Relaxed structures: ScCu4In

In ScCu4In, every In atom was replaced by Ga or Cd. Each began in the structure of ScCu4In, and the atoms and the lattice relaxed within its symmetry.

ScCu4In (F-43m), relaxed in LDA (GPAW):
{"group": "F-43m", "cell": {"a": 6.892}, "sites": [["Cu", "16e", 0.1251, 0.1251, 0.3749], ["In", "4d", 0.25, 0.25, 0.75], ["Sc", "4a", 0, 0, 0]]}

ScCu4In (F-43m), relaxed in MS2 (VASP):
{"group": "F-43m", "cell": {"a": 6.971}, "sites": [["Cu", "16e", 0.1251, 0.1251, 0.3749], ["In", "4d", 0.25, 0.25, 0.75], ["Sc", "4a", 0, 0, 0]]}

ScCu4In (F-43m), relaxed in TM (VASP):
{"group": "F-43m", "cell": {"a": 6.97}, "sites": [["Cu", "16e", 0.125, 0.125, 0.375], ["In", "4d", 0.25, 0.25, 0.75], ["Sc", "4a", 0, 0, 0]]}

ScCu4Ga (F-43m), relaxed in PBEsol (our DFT code):
{"group": "F-43m", "cell": {"a": 6.848}, "sites": [["Cu", "16e", 0.1248, 0.1248, 0.6248], ["Ga", "4c", 0.25, 0.25, 0.25], ["Sc", "4a", 0, 0, 0]]}

ScCu4Ga (F-43m), relaxed in LDA (GPAW):
{"group": "F-43m", "cell": {"a": 6.776}, "sites": [["Cu", "16e", 0.1248, 0.1248, 0.6248], ["Ga", "4c", 0.25, 0.25, 0.25], ["Sc", "4a", 0, 0, 0]]}

ScCu4Ga (F-43m), relaxed in MS2 (VASP):
{"group": "F-43m", "cell": {"a": 6.836}, "sites": [["Cu", "16e", 0.1247, 0.1247, 0.6247], ["Ga", "4c", 0.25, 0.25, 0.25], ["Sc", "4a", 0, 0, 0]]}

ScCu4Ga (F-43m), relaxed in TM (VASP):
{"group": "F-43m", "cell": {"a": 6.851}, "sites": [["Cu", "16e", 0.1248, 0.1248, 0.6248], ["Ga", "4c", 0.25, 0.25, 0.25], ["Sc", "4a", 0, 0, 0]]}

ScCu4Ga (F-43m), relaxed in HSE06 (our DFT code):
{"group": "F-43m", "cell": {"a": 6.946}, "sites": [["Cu", "16e", 0.1249, 0.1249, 0.3751], ["Ga", "4d", 0.25, 0.25, 0.75], ["Sc", "4a", 0, 0, 0]]}

ScCu4Cd (F-43m), relaxed in MS2 (VASP):
{"group": "F-43m", "cell": {"a": 6.951}, "sites": [["Cd", "4c", 0.25, 0.25, 0.25], ["Cu", "16e", 0.1247, 0.1247, 0.6247], ["Sc", "4a", 0, 0, 0]]}

ScCu4Cd (F-43m), relaxed in TM (VASP):
{"group": "F-43m", "cell": {"a": 6.951}, "sites": [["Cd", "4c", 0.25, 0.25, 0.25], ["Cu", "16e", 0.1248, 0.1248, 0.6248], ["Sc", "4a", 0, 0, 0]]}

ScCu4Cd (F-43m), held on the lattice of ScCu4In, relaxed in r2SCAN (our DFT code):
{"group": "F-43m", "cell": {"a": 7.014}, "sites": [["Cd", "4c", 0.25, 0.25, 0.25], ["Cu", "16e", 0.1247, 0.1247, 0.6247], ["Sc", "4a", 0, 0, 0]]}

ScCu4Cd (F-43m), held on the lattice of ScCu4In, relaxed in PBEsol (our DFT code):
{"group": "F-43m", "cell": {"a": 6.974}, "sites": [["Cd", "4d", 0.25, 0.25, 0.75], ["Cu", "16e", 0.1248, 0.1248, 0.3752], ["Sc", "4a", 0, 0, 0]]}

ScCu4Cd (F-43m), held on the lattice of ScCu4In, relaxed in LDA (GPAW):
{"group": "F-43m", "cell": {"a": 6.892}, "sites": [["Cd", "4d", 0.25, 0.25, 0.75], ["Cu", "16e", 0.1248, 0.1248, 0.3752], ["Sc", "4a", 0, 0, 0]]}

ScCu4Cd (F-43m), held on the lattice of ScCu4In, relaxed in MS2 (VASP):
{"group": "F-43m", "cell": {"a": 6.971}, "sites": [["Cd", "4c", 0.25, 0.25, 0.25], ["Cu", "16e", 0.1247, 0.1247, 0.6247], ["Sc", "4a", 0, 0, 0]]}

ScCu4Cd (F-43m), held on the lattice of ScCu4In, relaxed in TM (VASP):
{"group": "F-43m", "cell": {"a": 6.974}, "sites": [["Cd", "4c", 0.25, 0.25, 0.25], ["Cu", "16e", 0.1249, 0.1249, 0.6249], ["Sc", "4a", 0, 0, 0]]}

ScCu4Cd (F-43m), held on the lattice of ScCu4In, relaxed in HSE06 (our DFT code):
{"group": "F-43m", "cell": {"a": 7.079}, "sites": [["Cd", "4d", 0.25, 0.25, 0.75], ["Cu", "16e", 0.1248, 0.1248, 0.3752], ["Sc", "4a", 0, 0, 0]]}
